Crystal record: Cs2KRbO4Cl2 (Cm)

This crystal was derived from CsRbO2Cl (Cm) by replacing 50% of the Rb by K in an ordered pattern.

Method
Structure relaxed by r2SCAN in a DFT program. Relaxed separately: PBEsol, the hybrid HSEsol+SOC and the machine-learned potential MACE-MPA-0.

Computing times, on virtual CPUs of a shared AMD EPYC server
Method | k-points | One run
r2SCAN | 7×5×7 | 2.9 min on 1 CPU
PBEsol | 7×5×7 | 1.7 min on 1 CPU
r2SCAN+D4 | 7×5×7 | 3.5 min on 2 CPUs
HSEsol+SOC | 7×5×7 | 10 min on 16 CPUs
HSE06 | 7×5×7 | 1.7 min on 8 CPUs
MACE-MPA-0 | n/a | under 1 s on 1 CPU
One run is the wall time to compute the 10-atom cell from scratch, at fixed geometry with those k-points, plus any analysis of its bands, orbitals and charges, which differs between methods.

HSEsol+SOC tends to make a metal's bands too wide and its moments too large, so a GGA is often nearer to measurement. HSEsol is HSE06's screened hybrid on PBEsol in place of PBE. The density of states is a broadened average over interpolated bands, and can be 20% or more from the value at the Fermi level itself. A review of the runs doubts the density of states, as the average over energy may be far from the value at the Fermi level itself, and can even change the other way.

Structure
data_Cs2KRbO4Cl2
_symmetry_space_group_name_H-M 'Cm'
_symmetry_Int_Tables_number 8
_cell_length_a 15.658
_cell_length_b 4.847
_cell_length_c 7.583
_cell_angle_alpha 90
_cell_angle_beta 101.17
_cell_angle_gamma 90
loop_
_atom_site_label
_atom_site_fract_x
_atom_site_fract_y
_atom_site_fract_z
O1 0.3727 0.1375 0.1398
O2 0.3707 0.3623 0.6627
Cl1 0.1407 0 0.4201
Cl2 0.6461 0 0.9023
K1 0.2631 0 0.8092
Rb1 0.7622 0 0.3105
Cs1 0.0045 0 0.0009
Cs2 0.4973 0 0.5014

Stability
At 0 K, r2SCAN finds it unstable, with imaginary vibration at the zone centre (down to 37i cm⁻¹).

Properties
Method | Formation energy (eV/atom) | Volume per atom (Å³) | Bulk modulus (GPa) | Density of states within 0.4 eV of E_F (states/eV per atom)
r2SCAN | −1.340 | 28.23 | n/a | 1.05
PBEsol | −1.272 | 27.43 | n/a | 1.05
HSEsol+SOC | n/a | 27.44 | n/a | n/a
MACE-MPA-0 | −1.435 | 30.15 | 15 | n/a

It has no band gap in r2SCAN, and the states at the Fermi level are mainly O p.